Relaxed structures: CdSn2ZnO4

In CdSn2ZnO4, a fraction x of the Sn atoms was replaced by Ge. Every composition used one cell of 8 atoms with 2 of these sites, and the atoms and the lattice relaxed.

CdSn2ZnO4 (Pm), relaxed in HSE06 (our DFT code):
{"group": "Pm", "cell": {"a": 4.848, "b": 3.281, "c": 7.893, "beta": 90.91}, "sites": [["Cd", "1a", 0.3304, 0, 0.2978], ["O", "1a", 0.0137, 0, 0.5792], ["O", "1a", 0.5776, 0, 0.065], ["O", "1b", 0.0286, 0.5, 0.2805], ["O", "1b", 0.1084, 0.5, 0.8997], ["Sn", "1a", 0.3366, 0, 0.8175], ["Sn", "1b", 0.794, 0.5, 0.4969], ["Zn", "1b", 0.8107, 0.5, 0.0634]]}

CdSn2ZnO4 (Pm), relaxed in PBEsol (our DFT code):
{"group": "Pm", "cell": {"a": 4.734, "b": 3.298, "c": 7.806, "beta": 90.11}, "sites": [["Cd", "1a", 0.3283, 0, 0.3051], ["O", "1a", 0.0357, 0, 0.5759], ["O", "1a", 0.5736, 0, 0.0654], ["O", "1b", 0.0225, 0.5, 0.2798], ["O", "1b", 0.1008, 0.5, 0.8903], ["Sn", "1a", 0.3431, 0, 0.8133], ["Sn", "1b", 0.7885, 0.5, 0.5063], ["Zn", "1b", 0.8075, 0.5, 0.0638]]}

CdSn2ZnO4 (Pm), relaxed in r2SCAN (our DFT code):
{"group": "Pm", "cell": {"a": 4.791, "b": 3.286, "c": 7.856, "beta": 90.63}, "sites": [["Cd", "1a", 0.3295, 0, 0.3022], ["O", "1a", 0.0265, 0, 0.5772], ["O", "1a", 0.5751, 0, 0.065], ["O", "1b", 0.0234, 0.5, 0.2797], ["O", "1b", 0.1048, 0.5, 0.8954], ["Sn", "1a", 0.3403, 0, 0.8159], ["Sn", "1b", 0.7915, 0.5, 0.5015], ["Zn", "1b", 0.8089, 0.5, 0.0632]]}

CdSn2ZnO4 (Pm), relaxed in optB88-vdW (VASP):
{"group": "Pm", "cell": {"a": 4.802, "b": 3.351, "c": 7.933, "beta": 90.21}, "sites": [["Cd", "1a", 0.3237, 0, 0.3023], ["O", "1a", 0.0439, 0, 0.5735], ["O", "1a", 0.5737, 0, 0.068], ["O", "1b", 0.0197, 0.5, 0.2801], ["O", "1b", 0.0964, 0.5, 0.8897], ["Sn", "1a", 0.3407, 0, 0.8147], ["Sn", "1b", 0.795, 0.5, 0.508], ["Zn", "1b", 0.8068, 0.5, 0.0638]]}

CdSn2ZnO4 (Pm), relaxed in SCAN+rVV10 (VASP):
{"group": "Pm", "cell": {"a": 4.729, "b": 3.284, "c": 7.791, "beta": 90.16}, "sites": [["Cd", "1a", 0.3289, 0, 0.3057], ["O", "1a", 0.0307, 0, 0.5777], ["O", "1a", 0.5743, 0, 0.0629], ["O", "1b", 0.0177, 0.5, 0.2809], ["O", "1b", 0.1066, 0.5, 0.8909], ["Sn", "1a", 0.3469, 0, 0.8122], ["Sn", "1b", 0.7842, 0.5, 0.5074], ["Zn", "1b", 0.8106, 0.5, 0.0624]]}

CdSn2ZnO4 (Pm), relaxed in LDA (CP2K):
{"group": "Pm", "cell": {"a": 4.69, "b": 3.273, "c": 7.723, "beta": 90.27}, "sites": [["Cd", "1a", 0.33, 0, 0.3051], ["O", "1a", 0.0356, 0, 0.577], ["O", "1a", 0.5747, 0, 0.0628], ["O", "1b", 0.0198, 0.5, 0.2812], ["O", "1b", 0.1019, 0.5, 0.8893], ["Sn", "1a", 0.3422, 0, 0.8122], ["Sn", "1b", 0.7873, 0.5, 0.5088], ["Zn", "1b", 0.8085, 0.5, 0.0636]]}

CdSnGeZnO4 (Pm), relaxed in PBEsol (our DFT code):
{"group": "Pm", "cell": {"a": 4.676, "b": 3.19, "c": 7.554, "beta": 90.65}, "sites": [["Cd", "1a", 0.3285, 0, 0.6938], ["Ge", "1a", 0.3455, 0, 0.1834], ["O", "1a", 0.0323, 0, 0.4095], ["O", "1a", 0.5634, 0, 0.9551], ["O", "1b", 0.0069, 0.5, 0.7204], ["O", "1b", 0.1369, 0.5, 0.1109], ["Sn", "1b", 0.7752, 0.5, 0.4801], ["Zn", "1b", 0.8112, 0.5, 0.9469]]}

CdSnGeZnO4 (Pm), relaxed in optB88-vdW (VASP):
{"group": "Pm", "cell": {"a": 4.755, "b": 3.252, "c": 7.741, "beta": 90.53}, "sites": [["Cd", "1a", 0.3245, 0, 0.696], ["Ge", "1a", 0.3444, 0, 0.1789], ["O", "1a", 0.0369, 0, 0.4165], ["O", "1a", 0.5641, 0, 0.9487], ["O", "1b", 0.0063, 0.5, 0.7213], ["O", "1b", 0.1296, 0.5, 0.1095], ["Sn", "1b", 0.7837, 0.5, 0.4834], ["Zn", "1b", 0.8104, 0.5, 0.9456]]}

CdSnGeZnO4 (Pm), relaxed in SCAN+rVV10 (VASP):
{"group": "Pm", "cell": {"a": 4.689, "b": 3.176, "c": 7.542, "beta": 90.48}, "sites": [["Cd", "1a", 0.3303, 0, 0.6925], ["Ge", "1a", 0.3477, 0, 0.1824], ["O", "1a", 0.0243, 0, 0.4081], ["O", "1a", 0.5648, 0, 0.9567], ["O", "1b", 0.0042, 0.5, 0.7201], ["O", "1b", 0.1418, 0.5, 0.1096], ["Sn", "1b", 0.7718, 0.5, 0.4817], ["Zn", "1b", 0.8152, 0.5, 0.949]]}

CdSnGeZnO4 (Pm), relaxed in LDA (CP2K):
{"group": "Pm", "cell": {"a": 4.626, "b": 3.164, "c": 7.446, "beta": 90.37}, "sites": [["Cd", "1a", 0.3304, 0, 0.6947], ["Ge", "1a", 0.3426, 0, 0.1868], ["O", "1a", 0.0358, 0, 0.4061], ["O", "1a", 0.5635, 0, 0.9595], ["O", "1b", 0.0034, 0.5, 0.7184], ["O", "1b", 0.1387, 0.5, 0.1119], ["Sn", "1b", 0.7745, 0.5, 0.475], ["Zn", "1b", 0.8111, 0.5, 0.9476]]}

CdGe2ZnO4 (Pm), unstable to distortion according to a learned potential, relaxed in HSE06 (our DFT code):
{"group": "Pm", "cell": {"a": 4.943, "b": 3.017, "c": 8.037, "beta": 91.89}, "sites": [["Cd", "1a", 0.3599, 0, 0.3076], ["Ge", "1a", 0.3449, 0, 0.8513], ["Ge", "1b", 0.802, 0.5, 0.4594], ["O", "1a", 0.5696, 0, 0.058], ["O", "1a", 0.9365, 0, 0.5604], ["O", "1b", 0.0247, 0.5, 0.2815], ["O", "1b", 0.1366, 0.5, 0.9213], ["Zn", "1b", 0.8259, 0.5, 0.0604]]}

CdGe2ZnO4 (Pm), unstable to distortion according to a learned potential, relaxed in PBEsol (our DFT code):
{"group": "Pm", "cell": {"a": 4.881, "b": 3.02, "c": 7.636, "beta": 91.67}, "sites": [["Cd", "1a", 0.3591, 0, 0.3153], ["Ge", "1a", 0.3427, 0, 0.8315], ["Ge", "1b", 0.7999, 0.5, 0.4757], ["O", "1a", 0.5662, 0, 0.0538], ["O", "1a", 0.9544, 0, 0.5797], ["O", "1b", 0.0231, 0.5, 0.2841], ["O", "1b", 0.132, 0.5, 0.9057], ["Zn", "1b", 0.8225, 0.5, 0.0542]]}

CdGe2ZnO4 (Pm), unstable to distortion according to a learned potential, relaxed in r2SCAN (our DFT code):
{"group": "Pm", "cell": {"a": 4.906, "b": 3.016, "c": 7.786, "beta": 91.35}, "sites": [["Cd", "1a", 0.356, 0, 0.3153], ["Ge", "1a", 0.3481, 0, 0.841], ["Ge", "1b", 0.7999, 0.5, 0.4695], ["O", "1a", 0.5666, 0, 0.056], ["O", "1a", 0.9492, 0, 0.5694], ["O", "1b", 0.0199, 0.5, 0.2817], ["O", "1b", 0.1363, 0.5, 0.9113], ["Zn", "1b", 0.824, 0.5, 0.0557]]}

CdGe2ZnO4 (Pm), unstable to distortion according to a learned potential, relaxed in SCAN+rVV10 (VASP):
{"group": "Pm", "cell": {"a": 4.899, "b": 3.016, "c": 7.56, "beta": 91.6}, "sites": [["Cd", "1a", 0.3587, 0, 0.3174], ["Ge", "1a", 0.3452, 0, 0.8308], ["Ge", "1b", 0.7981, 0.5, 0.4768], ["O", "1a", 0.5677, 0, 0.052], ["O", "1a", 0.9497, 0, 0.5811], ["O", "1b", 0.0201, 0.5, 0.2845], ["O", "1b", 0.1374, 0.5, 0.9062], ["Zn", "1b", 0.8232, 0.5, 0.0512]]}

CdGe2ZnO4 (Pm), unstable to distortion according to a learned potential, relaxed in LDA (CP2K) (doubtful: it relaxed to a cell whose proportions differ from the given one's by over 8%):
{"group": "Pm", "cell": {"a": 4.92, "b": 2.984, "c": 7.333, "beta": 92.44}, "sites": [["Cd", "1a", 0.3627, 0, 0.3131], ["Ge", "1a", 0.339, 0, 0.8216], ["Ge", "1b", 0.7971, 0.5, 0.48], ["O", "1a", 0.5739, 0, 0.0452], ["O", "1a", 0.9347, 0, 0.5944], ["O", "1b", 0.0228, 0.5, 0.2897], ["O", "1b", 0.1429, 0.5, 0.9074], ["Zn", "1b", 0.827, 0.5, 0.0486]]}
